YHfPt4Al2 (P-6m2)

This crystal was built from YScPt4Al2 (P-6m2) by replacing Sc by Hf.

The geometry is from r2SCAN (our DFT code, 500 eV cutoff) under symmetry constraints. Values from PBEsol (our DFT code) follow a separate relaxation.

Computing times, on virtual CPUs of a shared AMD EPYC server
Method | k-points | One run
r2SCAN (our DFT code) | 10×10×4 | 68 s on 1 CPU
PBEsol (our DFT code) | 10×10×4 | 40 s on 1 CPU
v2-sregTM (VASP) | 10×10×4 | not given
SCAN (GPAW) | 10×10×4 | not given
HSE06 (our DFT code) | 8×8×3 | 54 s on 4 CPUs
One run is the wall time to compute the 8-atom cell from scratch, at fixed geometry with those k-points, plus any analysis of its bands, orbitals and charges, which differs between methods.

The resistivity is only the part that phonons cause in a perfect, ordered crystal, by the Boltzmann equation with harmonic phonons and no thermal expansion. In tests, half of 74 compounds measured 1.1 to 2 times r2SCAN's value, or 1.2 to 2.1 times PBEsol's, in part from their defects. A quarter measured more, carbides often several times as much, and a few about a third less than was computed. Spin-orbit coupling is left out, and can matter with Hf or Pt: in tests with Ta, W, Re, Ir and Pt, leaving it out put the resistivity 4 to 36% low. The mean over directions is the inverse of the mean conductivity, and is near a polycrystal's value.

The crystal is hexagonal (P-6m2). Its primitive cell in JSON:
{"lattice_angstrom": [[4.2789, 0.0, 0.0], [-2.1395, 3.7057, 0.0], [0.0, 0.0, 8.9849]], "species": ["Al", "Al", "Hf", "Y", "Pt", "Pt", "Pt", "Pt"], "fractional": [[0.6667, 0.3333, 0.2545], [0.6667, 0.3333, 0.7455], [0.3333, 0.6667, 0.5], [0.0, 0.0, 0.0], [0.0, 0.0, 0.3461], [0.0, 0.0, 0.6539], [0.3333, 0.6667, 0.1775], [0.3333, 0.6667, 0.8225]]}

Method | Formation energy (eV/atom) | Volume per atom (Å³) | Resistivity from phonons at 300 K (mean over directions), in μΩ cm | Bulk modulus (GPa)
r2SCAN | −1.239 | 17.81 | 21.6 | n/a
PBEsol | −1.141 | 17.51 | 21.9 | 164

It has no band gap in r2SCAN. It has none in HSE06 either.

At 0 K, r2SCAN finds no imaginary vibration in a supercell of 256 atoms.